Crystal record: TiZr5N6 (C2/m)

This crystal was built from HfZr5N6 (C2/m; itself made from ZrN by substitution) by replacing Hf by Ti.

PBE: plane-wave DFT (VASP), gave the structure
PET-MAD-S 1.6: machine-learned potential, relaxed for itself

Computing times, on virtual CPUs of a shared server
Method | k-points | One run
PBE (VASP) | 9×5×9 | 3.7 min on 4 CPUs
PET-MAD-S 1.6 | n/a | under 1 s on 1 CPU
One run is the wall time to compute the 12-atom cell from scratch, at fixed geometry with those k-points, plus any analysis of its bands, orbitals and charges, which differs between methods.

The density of states is a broadened average over interpolated bands, and can be 20% or more from the value at the Fermi level itself.

The crystal is monoclinic (C2/m). Its primitive cell in fractional coordinates:
a, b, c = 3.22, 6.422, 7.196 Å; α, β, γ = 102.89°, 102.93°, 90°
N 0.1637 0.0819 0.3274
N 0.8363 0.9181 0.6726
N 0.5003 0.7597 0.0006
N 0.1674 0.5838 0.3348
N 0.8326 0.4162 0.6652
N 0.4997 0.2403 0.9994
Zr 0.3361 0.1653 0.6722
Zr 0.6639 0.8347 0.3278
Zr 0.336 0.6707 0.672
Zr 0 0.5 0
Zr 0.664 0.3293 0.328
Ti 0 0 0

Property | PBE | PET-MAD-S 1.6
Formation energy (eV/atom) | −1.732 | −1.950
Volume per atom (Å³) | 11.76 | 11.78
Bulk modulus (GPa) | n/a | 213
Density of states within 0.4 eV of E_F (states/eV per atom) | 0.37 | n/a

It has no band gap in PBE, and the states at the Fermi level are mainly Zr d and Ti d.

At 0 K, PET-MAD-S 1.6 finds no imaginary vibration in a supercell of 24 atoms.